Relaxed structures: Sr2LuBiO6

In Sr2LuBiO6, one Lu atom in 4 was replaced by Ca, Cd or Hf. All runs used one cell of 40 atoms, in which the atoms and the lattice relaxed.

Sr2LuBiO6 (C2/m), relaxed in r2SCAN:
{"group": "C2/m", "cell": {"a": 10.178, "b": 5.908, "c": 5.932, "beta": 125.26}, "sites": [["Bi", "2d", 0, 0.5, 0.5], ["Lu", "2a", 0, 0, 0], ["O", "4i", 0.2437, 0.5, 0.8362], ["O", "8j", 0.0521, 0.2533, 0.3085], ["Sr", "4i", 0.2488, 0, 0.7346]]}

Ca substituting for Lu in Sr2LuBiO6 (C2/m), 1 in 4, relaxed in r2SCAN:
{"group": "C2/m", "cell": {"a": 11.912, "b": 11.802, "c": 10.209, "beta": 125.22}, "sites": [["Bi", "4e", 0.25, 0.25, 0], ["Bi", "4i", 0.248, 0.5, 0.495], ["Ca", "2a", 0, 0, 0], ["Lu", "2b", 0, 0.5, 0], ["Lu", "4h", 0, 0.2481, 0.5], ["O", "4i", 0.0789, 0.5, 0.2542], ["O", "4i", 0.0877, 0, 0.267], ["O", "8j", 0.08, 0.2443, 0.7548], ["O", "8j", 0.151, 0.3762, 0.5472], ["O", "8j", 0.1517, 0.3733, 0.0503], ["O", "8j", 0.158, 0.1236, 0.5599], ["O", "8j", 0.1619, 0.1286, 0.0571], ["Sr", "4i", 0.1332, 0, 0.7571], ["Sr", "4i", 0.1336, 0.5, 0.7491], ["Sr", "8j", 0.1324, 0.2463, 0.2498]]}

Ca substituting for Lu in Sr2LuBiO6 (C2/m), 1 in 4, relaxed in PBEsol:
{"group": "C2/m", "cell": {"a": 11.867, "b": 11.771, "c": 10.177, "beta": 125.19}, "sites": [["Bi", "4e", 0.25, 0.25, 0], ["Bi", "4i", 0.2479, 0.5, 0.4949], ["Ca", "2a", 0, 0, 0], ["Lu", "2b", 0, 0.5, 0], ["Lu", "4h", 0, 0.2479, 0.5], ["O", "4i", 0.0762, 0.5, 0.2533], ["O", "4i", 0.0855, 0, 0.2661], ["O", "8j", 0.0776, 0.2437, 0.7541], ["O", "8j", 0.1518, 0.3756, 0.5498], ["O", "8j", 0.1528, 0.3737, 0.0532], ["O", "8j", 0.159, 0.1239, 0.5628], ["O", "8j", 0.163, 0.128, 0.0603], ["Sr", "4i", 0.134, 0, 0.7569], ["Sr", "4i", 0.1344, 0.5, 0.7487], ["Sr", "8j", 0.1335, 0.2463, 0.25]]}

Cd substituting for Lu in Sr2LuBiO6 (C2/m), 1 in 4, spin-polarized, relaxed in r2SCAN:
{"group": "C2/m", "cell": {"a": 11.889, "b": 11.793, "c": 10.186, "beta": 125.2}, "sites": [["Bi", "4e", 0.25, 0.25, 0], ["Bi", "4i", 0.2472, 0.5, 0.4958], ["Cd", "2a", 0, 0, 0], ["Lu", "2b", 0, 0.5, 0], ["Lu", "4h", 0, 0.2488, 0.5], ["O", "4i", 0.0792, 0.5, 0.2545], ["O", "4i", 0.0837, 0, 0.2621], ["O", "8j", 0.0815, 0.2463, 0.7558], ["O", "8j", 0.1524, 0.3765, 0.5498], ["O", "8j", 0.1527, 0.373, 0.0513], ["O", "8j", 0.1564, 0.1236, 0.5554], ["O", "8j", 0.16, 0.1274, 0.0576], ["Sr", "4i", 0.1334, 0, 0.7558], ["Sr", "4i", 0.1345, 0.5, 0.7503], ["Sr", "8j", 0.1316, 0.2453, 0.2496]]}

Cd substituting for Lu in Sr2LuBiO6 (C2/m), 1 in 4, spin-polarized, relaxed in PBEsol:
{"group": "C2/m", "cell": {"a": 11.844, "b": 11.753, "c": 10.167, "beta": 125.19}, "sites": [["Bi", "4e", 0.25, 0.25, 0], ["Bi", "4i", 0.2476, 0.5, 0.4958], ["Cd", "2a", 0, 0, 0], ["Lu", "2b", 0, 0.5, 0], ["Lu", "4h", 0, 0.2486, 0.5], ["O", "4i", 0.0768, 0.5, 0.2535], ["O", "4i", 0.0817, 0, 0.2625], ["O", "8j", 0.0792, 0.2462, 0.7549], ["O", "8j", 0.1528, 0.3759, 0.5516], ["O", "8j", 0.1536, 0.3732, 0.0542], ["O", "8j", 0.1577, 0.1242, 0.5593], ["O", "8j", 0.1614, 0.1267, 0.0612], ["Sr", "4i", 0.1344, 0, 0.7558], ["Sr", "4i", 0.1347, 0.5, 0.749], ["Sr", "8j", 0.1327, 0.2452, 0.2496]]}

Hf substituting for Lu in Sr2LuBiO6 (C2/m), 1 in 4, spin-polarized, relaxed in r2SCAN:
{"group": "C2/m", "cell": {"a": 11.874, "b": 11.825, "c": 10.199, "beta": 125.39}, "sites": [["Bi", "4e", 0.25, 0.25, 0], ["Bi", "4i", 0.2496, 0, 0.4974], ["Hf", "2a", 0, 0, 0], ["Lu", "2b", 0, 0.5, 0], ["Lu", "4h", 0, 0.2515, 0.5], ["O", "4i", 0.0767, 0, 0.2454], ["O", "4i", 0.0817, 0.5, 0.258], ["O", "8j", 0.0793, 0.2546, 0.7523], ["O", "8j", 0.1451, 0.1217, 0.049], ["O", "8j", 0.1516, 0.123, 0.5467], ["O", "8j", 0.1553, 0.3749, 0.0569], ["O", "8j", 0.1577, 0.377, 0.5582], ["Sr", "4i", 0.1321, 0, 0.7479], ["Sr", "4i", 0.1349, 0.5, 0.7546], ["Sr", "8j", 0.1316, 0.251, 0.2502]]}

Hf substituting for Lu in Sr2LuBiO6 (C2/m), 1 in 4, spin-polarized, relaxed in PBEsol:
{"group": "C2/m", "cell": {"a": 11.832, "b": 11.791, "c": 10.167, "beta": 125.38}, "sites": [["Bi", "4e", 0.25, 0.25, 0], ["Bi", "4i", 0.2497, 0, 0.4975], ["Hf", "2a", 0, 0, 0], ["Lu", "2b", 0, 0.5, 0], ["Lu", "4h", 0, 0.2516, 0.5], ["O", "4i", 0.0741, 0, 0.2445], ["O", "4i", 0.0792, 0.5, 0.2568], ["O", "8j", 0.077, 0.2546, 0.7515], ["O", "8j", 0.1462, 0.1216, 0.0518], ["O", "8j", 0.1527, 0.1235, 0.5498], ["O", "8j", 0.1563, 0.3753, 0.0596], ["O", "8j", 0.1586, 0.3765, 0.5611], ["Sr", "4i", 0.1331, 0, 0.7478], ["Sr", "4i", 0.1359, 0.5, 0.7546], ["Sr", "8j", 0.1324, 0.251, 0.25]]}
